Relaxed structures: BaNiO3

In BaNiO3, one Ni atom in 6 was replaced by Cu, Pd or Au. All runs used one cell of 30 atoms, in which the atoms and the lattice relaxed.

BaNiO3 (P63/mmc), relaxed in r2SCAN (VASP):
{"group": "P6_3/mmc", "cell": {"a": 5.648, "c": 4.784}, "sites": [["Ba", "2d", "1/3", "2/3", 0.75], ["Ni", "2a", 0, 0, 0], ["O", "6h", 0.1473, 0.2946, 0.25]]}

BaNiO3 (P63/mmc), relaxed in PBEsol (Quantum ESPRESSO):
{"group": "P6_3/mmc", "cell": {"a": 5.607, "c": 4.783}, "sites": [["Ba", "2c", "1/3", "2/3", 0.25], ["Ni", "2a", 0, 0, 0], ["O", "6h", 0.1481, 0.2962, 0.75]]}

Cu substituting for Ni in BaNiO3 (P63/mmc), 1 in 6, spin-polarized, relaxed in r2SCAN (VASP):
{"group": "R-3", "cell": {"a": 9.791, "c": 14.404}, "sites": [["Ba", "18f", 0, 0.334, 0.9164], ["Cu", "3a", 0, 0, 0], ["Ni", "3b", 0, 0, 0.5], ["Ni", "6c", 0, 0, 0.1676], ["Ni", "6c", 0, 0, 0.3339], ["O", "18f", 0, 0.8528, 0.583], ["O", "18f", 0, 0.8529, 0.2509], ["O", "18f", 0.0001, 0.15, 0.0869]]}

Cu substituting for Ni in BaNiO3 (P63/mmc), 1 in 6, spin-polarized, relaxed in PBEsol (Quantum ESPRESSO):
{"group": "R-3", "cell": {"a": 9.717, "c": 14.399}, "sites": [["Ba", "18f", 0.0001, 0.3341, 0.9162], ["Cu", "3a", 0, 0, 0], ["Ni", "3b", 0, 0, 0.5], ["Ni", "6c", 0, 0, 0.1675], ["Ni", "6c", 0, 0, 0.3339], ["O", "18f", 0, 0.8521, 0.251], ["O", "18f", 0.0001, 0.852, 0.583], ["O", "18f", 0.0001, 0.151, 0.0871]]}

Pd substituting for Ni in BaNiO3 (P63/mmc), 1 in 6, relaxed in r2SCAN (VASP):
{"group": "R-3", "cell": {"a": 9.798, "c": 14.608}, "sites": [["Ba", "18f", 0, 0.3356, 0.9147], ["Ni", "3b", 0, 0, 0.5], ["Ni", "6c", 0, 0, 0.1728], ["Ni", "6c", 0, 0, 0.3364], ["O", "18f", 0.0001, 0.8528, 0.5818], ["O", "18f", 0.0001, 0.1514, 0.0923], ["O", "18f", 0.0001, 0.1469, 0.7456], ["Pd", "3a", 0, 0, 0]]}

Pd substituting for Ni in BaNiO3 (P63/mmc), 1 in 6, relaxed in PBEsol (Quantum ESPRESSO):
{"group": "R-3", "cell": {"a": 9.723, "c": 14.618}, "sites": [["Ba", "18f", 0, 0.6642, 0.0856], ["Ni", "3b", 0, 0, 0.5], ["Ni", "6c", 0, 0, 0.1731], ["Ni", "6c", 0, 0, 0.3366], ["O", "18f", 0.0001, 0.1522, 0.0927], ["O", "18f", 0.0002, 0.852, 0.5817], ["O", "18f", 0.0002, 0.1477, 0.7454], ["Pd", "3a", 0, 0, 0]]}

Au substituting for Ni in BaNiO3 (P63/mmc), 1 in 6, spin-polarized, relaxed in r2SCAN (VASP):
{"group": "R-3", "cell": {"a": 9.815, "c": 14.729}, "sites": [["Au", "3a", 0, 0, 0], ["Ba", "18f", 0.0001, 0.6606, 0.0847], ["Ni", "3b", 0, 0, 0.5], ["Ni", "6c", 0, 0, 0.1749], ["Ni", "6c", 0, 0, 0.3375], ["O", "18f", 0.0001, 0.8468, 0.9095], ["O", "18f", 0.0005, 0.8531, 0.5811], ["O", "18f", 0.0008, 0.1484, 0.7432]]}

Au substituting for Ni in BaNiO3 (P63/mmc), 1 in 6, spin-polarized, relaxed in PBEsol (Quantum ESPRESSO):
{"group": "R-3", "cell": {"a": 9.737, "c": 14.724}, "sites": [["Au", "3a", 0, 0, 0], ["Ba", "18f", 0.0002, 0.6603, 0.0852], ["Ni", "3b", 0, 0, 0.5], ["Ni", "6c", 0, 0, 0.1748], ["Ni", "6c", 0, 0, 0.3374], ["O", "18f", 0.0001, 0.1539, 0.0916], ["O", "18f", 0.0008, 0.1489, 0.7435], ["O", "18f", 0.0008, 0.8521, 0.5813]]}
